Cs6Ag2SeO (P-3m1)

Cs6Ag2SeO was derived from Cs6Ag2SO (P-3m1; itself made from Cs3AuO by substitution) by replacing S by Se.

How was it computed?
We optimised the atoms and lattice with plane-wave PBEsol in VASP, keeping the symmetry. We then ran the hybrid HSE06@PBE (GPAW) and r2SCAN (VASP) on the result. For comparison we relaxed it with the machine-learned potential MACE-MPA-0.

Computing times, on virtual CPUs of a shared server
Method | k-points | One run
PBEsol (VASP) | 4×4×3 | not given
r2SCAN (VASP) | 4×4×3 | not given
HSE06@PBE (GPAW) | 2×2×2 | 2.7 min on 6 CPUs
MACE-MPA-0 | n/a | under 1 s on 1 CPU
One run is the wall time to compute the 10-atom cell from scratch, at fixed geometry with those k-points, plus any analysis of its bands, orbitals and charges, which differs between methods.

What does the calculation predict?
Property | Method and value
Band gap (eV) | PBEsol gives 1.59, HSE06@PBE gives 2.32, r2SCAN gives 1.91
Formation energy (eV/atom) | PBEsol gives −0.528, MACE-MPA-0 gives −0.566
Volume per atom (Å³) | PBEsol gives 49.21, MACE-MPA-0 gives 55.52
Bulk modulus (GPa) | MACE-MPA-0 gives 4
Harmonic-mean electron mass (m_e) | PBEsol gives 0.877
Harmonic-mean hole mass (m_e) | PBEsol gives 1.15

In PBEsol the gap is direct; the valence edge is mainly Se p.

What is known of its stability?
At 0 K, MACE-MPA-0 finds a vibration that is very soft or unstable.

Where are the atoms?
{"space_group": "P-3m1 (No. 164)", "abc_angstrom": [8.195, 8.195, 8.463], "angles": [90, 90, 120], "sites": [["O", "1a", 0, 0, 0], ["Se", "1b", 0, 0, 0.5], ["Ag", "2d", 0.6667, 0.3333, 0.1461], ["Cs", "6i", 0.1585, 0.317, 0.2019]]}